Relaxed structures: Ba2Sr3InGa5

In Ba2Sr3InGa5, one Ga atom in 20 (3-fold site) was replaced by Zn, Cd or Pb. All runs used one cell of 44 atoms, in which the atoms and the lattice relaxed.

Ba2Sr3InGa5 (P-6m2), relaxed in r2SCAN+SOC:
{"group": "P-6m2", "cell": {"a": 5.903, "c": 10.736}, "sites": [["Ba", "2i", "2/3", "1/3", 0.2014], ["Ga", "2g", 0, 0, 0.3222], ["Ga", "3k", 0.359, 0.1795, 0.5], ["In", "1c", "1/3", "2/3", 0], ["Sr", "1a", 0, 0, 0], ["Sr", "2h", "1/3", "2/3", 0.3332]]}

Zn substituting for Ga (3-fold site) in Ba2Sr3InGa5 (P-6m2), 1 in 20, relaxed in r2SCAN:
{"group": "P3m1", "cell": {"a": 11.854, "c": 10.693}, "sites": [["Ba", "1c", "2/3", "1/3", 0.2012], ["Ba", "1c", "2/3", "1/3", 0.7994], ["Ba", "3d", 0.1634, 0.3268, 0.1989], ["Ba", "3d", 0.1652, 0.3304, 0.8006], ["Ga", "1b", "1/3", "2/3", 0.3349], ["Ga", "3d", 0.2396, 0.4791, 0.5017], ["Ga", "3d", 0.3332, 0.1666, 0.6772], ["Ga", "3d", 0.3337, 0.1669, 0.3219], ["Ga", "3d", 0.5132, 0.2566, 0.4998], ["Ga", "6e", 0.0123, 0.2556, 0.4996], ["In", "1a", 0, 0, 0.0008], ["In", "3d", 0.0009, 0.5005, 0.9994], ["Sr", "1a", 0, 0, 0.3353], ["Sr", "1a", 0, 0, 0.6678], ["Sr", "1b", "1/3", "2/3", 0.0051], ["Sr", "3d", 0.0003, 0.5002, 0.6668], ["Sr", "3d", 0.0029, 0.5015, 0.333], ["Sr", "3d", 0.3355, 0.1678, 0.9991], ["Zn", "1b", "1/3", "2/3", 0.6626]]}

Zn substituting for Ga (3-fold site) in Ba2Sr3InGa5 (P-6m2), 1 in 20, relaxed in PBEsol:
{"group": "P3m1", "cell": {"a": 11.679, "c": 10.564}, "sites": [["Ba", "1a", 0, 0, 0.2028], ["Ba", "1a", 0, 0, 0.7978], ["Ba", "3d", 0.0025, 0.5012, 0.7982], ["Ba", "3d", 0.0054, 0.5027, 0.2009], ["Ga", "1c", "2/3", "1/3", 0.3246], ["Ga", "3d", 0.0776, 0.1551, 0.4999], ["Ga", "3d", 0.1665, 0.3331, 0.3163], ["Ga", "3d", 0.1667, 0.3335, 0.6829], ["Ga", "3d", 0.5754, 0.1507, 0.5016], ["Ga", "6e", 0.078, 0.4224, 0.4996], ["In", "1b", "1/3", "2/3", 0.0004], ["In", "3d", 0.3334, 0.1667, 0.9999], ["Sr", "1b", "1/3", "2/3", 0.335], ["Sr", "1b", "1/3", "2/3", 0.6669], ["Sr", "1c", "2/3", "1/3", 0.0028], ["Sr", "3d", 0.166, 0.3321, 0.9991], ["Sr", "3d", 0.3336, 0.1668, 0.6669], ["Sr", "3d", 0.3359, 0.1679, 0.3338], ["Zn", "1c", "2/3", "1/3", 0.674]]}

Cd substituting for Ga (3-fold site) in Ba2Sr3InGa5 (P-6m2), 1 in 20, relaxed in r2SCAN:
{"group": "P3m1", "cell": {"a": 11.879, "c": 10.719}, "sites": [["Ba", "1c", "2/3", "1/3", 0.2021], ["Ba", "1c", "2/3", "1/3", 0.8002], ["Ba", "3d", 0.1627, 0.3253, 0.1989], ["Ba", "3d", 0.1639, 0.3277, 0.8005], ["Cd", "1b", "1/3", "2/3", 0.679], ["Ga", "1b", "1/3", "2/3", 0.3361], ["Ga", "3d", 0.2377, 0.4754, 0.498], ["Ga", "3d", 0.3329, 0.1665, 0.6767], ["Ga", "3d", 0.334, 0.167, 0.3212], ["Ga", "3d", 0.5131, 0.2566, 0.4994], ["Ga", "6e", 0.0114, 0.2548, 0.499], ["In", "1a", 0, 0, 0.0006], ["In", "3d", 0.0006, 0.5003, 0.9994], ["Sr", "1a", 0, 0, 0.3352], ["Sr", "1a", 0, 0, 0.6667], ["Sr", "1b", "1/3", "2/3", 0.011], ["Sr", "3d", 0.0038, 0.5019, 0.3325], ["Sr", "3d", 0.3358, 0.1679, 0.9989], ["Sr", "3d", 0.5016, 0.0032, 0.6661]]}

Cd substituting for Ga (3-fold site) in Ba2Sr3InGa5 (P-6m2), 1 in 20, relaxed in PBEsol:
{"group": "P3m1", "cell": {"a": 11.703, "c": 10.591}, "sites": [["Ba", "1b", "1/3", "2/3", 0.2015], ["Ba", "1b", "1/3", "2/3", 0.7965], ["Ba", "3d", 0.3393, 0.1696, 0.2016], ["Ba", "3d", 0.3403, 0.1702, 0.7989], ["Cd", "1a", 0, 0, 0.3122], ["Ga", "1a", 0, 0, 0.6737], ["Ga", "3d", 0.0006, 0.5003, 0.6844], ["Ga", "3d", 0.1781, 0.5891, 0.5005], ["Ga", "3d", 0.1864, 0.0932, 0.5019], ["Ga", "3d", 0.5001, 0.0003, 0.3174], ["Ga", "6e", 0.4122, 0.089, 0.5009], ["In", "1c", "2/3", "1/3", 0.9999], ["In", "3d", 0.1666, 0.3333, 0.0007], ["Sr", "1a", 0, 0, 0.9895], ["Sr", "1c", "2/3", "1/3", 0.3344], ["Sr", "1c", "2/3", "1/3", 0.6652], ["Sr", "3d", 0.0016, 0.5008, 0.0009], ["Sr", "3d", 0.1651, 0.3301, 0.667], ["Sr", "3d", 0.1682, 0.3365, 0.3339]]}

Pb substituting for Ga (3-fold site) in Ba2Sr3InGa5 (P-6m2), 1 in 20, relaxed in r2SCAN:
{"group": "P3m1", "cell": {"a": 11.838, "c": 10.788}, "sites": [["Ba", "1a", 0, 0, 0.2027], ["Ba", "1a", 0, 0, 0.7998], ["Ba", "3d", 0.0006, 0.5003, 0.2002], ["Ba", "3d", 0.0077, 0.5039, 0.7998], ["Ga", "1c", "2/3", "1/3", 0.3219], ["Ga", "3d", 0.0772, 0.1543, 0.4996], ["Ga", "3d", 0.1664, 0.3328, 0.3214], ["Ga", "3d", 0.1668, 0.3335, 0.678], ["Ga", "3d", 0.5742, 0.1484, 0.4936], ["Ga", "6e", 0.078, 0.4226, 0.4998], ["In", "1b", "1/3", "2/3", 0.0006], ["In", "3d", 0.3329, 0.1665, 0.9991], ["Pb", "1c", "2/3", "1/3", 0.6965], ["Sr", "1b", "1/3", "2/3", 0.3321], ["Sr", "1b", "1/3", "2/3", 0.6632], ["Sr", "1c", "2/3", "1/3", 0.0114], ["Sr", "3d", 0.1662, 0.3325, 0.0007], ["Sr", "3d", 0.3285, 0.1642, 0.6661], ["Sr", "3d", 0.3331, 0.1665, 0.3326]]}

Pb substituting for Ga (3-fold site) in Ba2Sr3InGa5 (P-6m2), 1 in 20, relaxed in PBEsol:
{"group": "P3m1", "cell": {"a": 11.688, "c": 10.633}, "sites": [["Ba", "1c", "2/3", "1/3", 0.2029], ["Ba", "1c", "2/3", "1/3", 0.7998], ["Ba", "3d", 0.1624, 0.3248, 0.7982], ["Ba", "3d", 0.1662, 0.3325, 0.2019], ["Ga", "1b", "1/3", "2/3", 0.318], ["Ga", "3d", 0.2415, 0.4829, 0.4939], ["Ga", "3d", 0.3333, 0.1667, 0.6835], ["Ga", "3d", 0.3339, 0.1669, 0.3158], ["Ga", "3d", 0.5111, 0.2556, 0.4995], ["Ga", "6e", 0.0098, 0.2546, 0.4998], ["In", "1a", 0, 0, 0.0007], ["In", "3d", 0.5001, 0.0002, 0.9986], ["Pb", "1b", "1/3", "2/3", 0.7012], ["Sr", "1a", 0, 0, 0.3325], ["Sr", "1a", 0, 0, 0.6631], ["Sr", "1b", "1/3", "2/3", 0.0125], ["Sr", "3d", 0.3335, 0.1668, 0.0006], ["Sr", "3d", 0.5001, 0.0003, 0.3325], ["Sr", "3d", 0.5024, 0.0049, 0.6657]]}

Pb substituting for Ga (3-fold site) in Ba2Sr3InGa5 (P-6m2), 1 in 20, relaxed in r2SCAN+SOC:
{"group": "P3m1", "cell": {"a": 11.834, "c": 10.784}, "sites": [["Ba", "1b", "1/3", "2/3", 0.2], ["Ba", "1b", "1/3", "2/3", 0.7975], ["Ba", "3d", 0.3347, 0.1673, 0.8], ["Ba", "3d", 0.3405, 0.1702, 0.2004], ["Ga", "1a", 0, 0, 0.6782], ["Ga", "3d", 0.0004, 0.5002, 0.6785], ["Ga", "3d", 0.1791, 0.5895, 0.5004], ["Ga", "3d", 0.185, 0.0925, 0.5068], ["Ga", "3d", 0.5001, 0.0002, 0.322], ["Ga", "6e", 0.411, 0.0892, 0.5], ["In", "1c", "2/3", "1/3", 0.9994], ["In", "3d", 0.1669, 0.3339, 0.0007], ["Pb", "1a", 0, 0, 0.3031], ["Sr", "1a", 0, 0, 0.9888], ["Sr", "1c", "2/3", "1/3", 0.3363], ["Sr", "1c", "2/3", "1/3", 0.6672], ["Sr", "3d", 0.0008, 0.5004, 0.9994], ["Sr", "3d", 0.1667, 0.3334, 0.6676], ["Sr", "3d", 0.1689, 0.3378, 0.3339]]}
